Crystal record: Hf5C4N (Immm)

The starting structure is a calculated one from the Alexandria database (agm006102116).

We optimised the atoms and lattice with plane-wave r2SCAN in our DFT code, keeping the symmetry. For comparison we relaxed it with PBEsol (our DFT code), the machine-learned potential MACE-MPA-0 and GAM (VASP).

Computing times, on virtual CPUs of a shared AMD EPYC server
Method | k-points | One run
r2SCAN (our DFT code) | 10×10×10 | 2.9 min on 1 CPU
PBEsol (our DFT code) | 10×10×10 | 2.5 min on 1 CPU
GAM (VASP) | 10×10×10 | not given
r2SCAN+D3(BJ)-ATM (our DFT code) | 10×10×10 | 1.8 min on 1 CPU
HSE06 (our DFT code) | 10×10×10 | 76 s on 16 CPUs
HISS (our DFT code) | 10×10×10 | 66 s on 16 CPUs
MACE-MPA-0 | n/a | under 1 s on 1 CPU
One run is the wall time to compute the 10-atom cell from scratch, at fixed geometry with those k-points, plus any analysis of its bands, orbitals and charges, which differs between methods.

The formation energy's elemental references include diamond-cubic C. GAM is a nonseparable gradient functional of the Minnesota family, made for molecules, including those with transition metals. The density of states is a broadened average over interpolated bands, and can be 20% or more from the value at the Fermi level itself.

The crystal is orthorhombic (Immm). Its primitive cell in POSCAR format:
Hf5C4N
1.0
-3.2699 0 0
0 4.6117 0
1.6349 -2.3059 -8.174
C N Hf
4 1 5
Direct
0.4013 0.9013 0.8027
0.5987 0.0987 0.1973
0.1982 0.6982 0.3964
0.8018 0.3018 0.6036
0 0.5 0
0 0 0
0.8001 0.8001 0.6001
0.1999 0.1999 0.3999
0.6018 0.6018 0.2036
0.3982 0.3982 0.7964

At 0 K, PBEsol finds no imaginary vibration at the zone centre.

Property | r2SCAN | PBEsol | MACE-MPA-0 | GAM
Formation energy (eV/atom) | −1.347 | −1.226 | −1.230 | −0.524
Volume per atom (Å³) | 12.33 | 12.08 | 12.33 | 12.23
Bulk modulus (GPa) | 253 | 256 | 294 | n/a
Density of states at E_F (states/eV per atom) | 0.13 | 0.15 | n/a | 0.15
Shear modulus (GPa) | 206 | 203 | 210 | n/a
Debye temperature from elasticity (K) | 568 | 563 | 575 | n/a
Highest phonon at Γ (cm⁻¹) | n/a | 646 | 639 | n/a

It has no band gap in r2SCAN, and the states at the Fermi level are mainly Hf d and C p. It has none in HSE06 or HISS either.